NiZrO3 (R-3)

NiZrO3 was derived from MnZrO3 (R-3) by replacing Mn by Ni.

How was it computed?
PBEsol: plane-wave DFT (VASP), gave the structure
SevenNet-0: machine-learned potential, relaxed for itself

Computing times, on virtual CPUs of a shared server
Method | k-points | One run
PBEsol (VASP) | 7×7×7 | 2.5 min on 4 CPUs
SevenNet-0 | n/a | under 1 s on 1 CPU
One run is the wall time to compute the 10-atom cell from scratch, at fixed geometry with those k-points, plus any analysis of its bands, orbitals and charges, which differs between methods.

Bulk NiZrO3 was computed with one antiparallel order, which can lower its symmetry. At its relaxed geometry under PBEsol, the parallel order ends within 15 meV per magnetic atom, so the true order is left open.

Where are the atoms?
The crystal is trigonal (R-3). Its primitive cell in extended XYZ format, in Å:
10
Lattice="3.0589 0 -4.5673 -1.5295 -2.6491 -4.5673 -1.5295 2.6491 -4.5673" pbc="T T T"
O -1.515 -1.059 -8.001
O 1.675 -0.783 -8.001
O -0.16 1.842 -8.001
O 0.16 -1.842 -5.7
O -1.675 0.783 -5.7
O 1.515 1.059 -5.7
Ni 0 0 -4.775
Ni 0 0 -8.927
Zr 0 0 -11.789
Zr 0 0 -1.913

Zr has 6 O at 2.03 to 2.20 Å; Ni has 6 O at 2.07 to 2.08 Å.

What does the calculation predict?
Property | PBEsol | SevenNet-0
Band gap (eV) | 1.27 | n/a
Formation energy (eV/atom) | −2.261 | n/a
Volume per atom (Å³) | 11.10 | 11.77
Bulk modulus (GPa) | n/a | 136

In PBEsol the gap is nearly direct; the valence edge is mainly Ni d and O p; the conduction edge is mainly Ni d.

What is known of its stability?
At 0 K, SevenNet-0 finds no imaginary vibration in a supercell of 80 atoms.